Relaxed structures: MgZn5O6

Biaxial strain was applied to MgZn5O6 in the (0001) plane. Positive strain is tensile. The atoms and the rest of the lattice relaxed, so that the only stress is the imposed one.

MgZn5O6 (R3), -2% biaxial strain in the (0001) plane, relaxed in PBEsol (VASP):
{"group": "R3", "cell": {"a": 5.503, "c": 15.944}, "sites": [["Mg", "3a", 0, 0, 0.1678], ["O", "3a", 0, 0, 0.2908], ["O", "3a", 0, 0, 0.6248], ["O", "3a", 0, 0, 0.9588], ["O", "9b", 0.0012, 0.667, 0.792], ["Zn", "3a", 0, 0, 0.5011], ["Zn", "3a", 0, 0, 0.835], ["Zn", "9b", 0.001, 0.6654, 0.0021]]}

MgZn5O6 (R3), -1% biaxial strain in the (0001) plane, relaxed in PBEsol (VASP):
{"group": "R3", "cell": {"a": 5.56, "c": 15.788}, "sites": [["Mg", "3a", 0, 0, 0.8331], ["O", "3a", 0, 0, 0.0401], ["O", "3a", 0, 0, 0.3744], ["O", "3a", 0, 0, 0.7085], ["O", "9b", 0.0004, 0.6676, 0.8738], ["Zn", "3a", 0, 0, 0.1657], ["Zn", "3a", 0, 0, 0.4998], ["Zn", "9b", 0.0024, 0.6682, 0.3321]]}

MgZn5O6 (R3), +1% biaxial strain in the (0001) plane, relaxed in PBEsol (VASP):
{"group": "R3", "cell": {"a": 5.672, "c": 15.463}, "sites": [["Mg", "3a", 0, 0, 0.1649], ["O", "3a", 0, 0, 0.2928], ["O", "3a", 0, 0, 0.6273], ["O", "3a", 0, 0, 0.9623], ["O", "9b", 0.0002, 0.6671, 0.7945], ["Zn", "3a", 0, 0, 0.4985], ["Zn", "3a", 0, 0, 0.8329], ["Zn", "9b", 0.0009, 0.6645, 0.9995]]}

MgZn5O6 (R3), +2% biaxial strain in the (0001) plane, relaxed in PBEsol (VASP):
{"group": "R3", "cell": {"a": 5.728, "c": 15.283}, "sites": [["Mg", "3a", 0, 0, 0.8365], ["O", "3a", 0, 0, 0.0363], ["O", "3a", 0, 0, 0.3718], ["O", "3a", 0, 0, 0.7066], ["O", "9b", 0.0003, 0.6675, 0.2045], ["Zn", "3a", 0, 0, 0.1677], ["Zn", "3a", 0, 0, 0.5025], ["Zn", "9b", 0.0034, 0.6692, 0.3349]]}

MgZn5O6 (R3), +2% biaxial strain in the (0001) plane, other dimensions held, relaxed in PBEsol (VASP):
{"group": "R3", "cell": {"a": 5.728, "c": 15.629}, "sites": [["Mg", "3a", 0, 0, 0.8349], ["O", "3a", 0, 0, 0.038], ["O", "3a", 0, 0, 0.3728], ["O", "3a", 0, 0, 0.707], ["O", "9b", 0.0001, 0.6672, 0.2056], ["Zn", "3a", 0, 0, 0.1671], ["Zn", "3a", 0, 0, 0.5015], ["Zn", "9b", 0.0028, 0.6688, 0.3338]]}
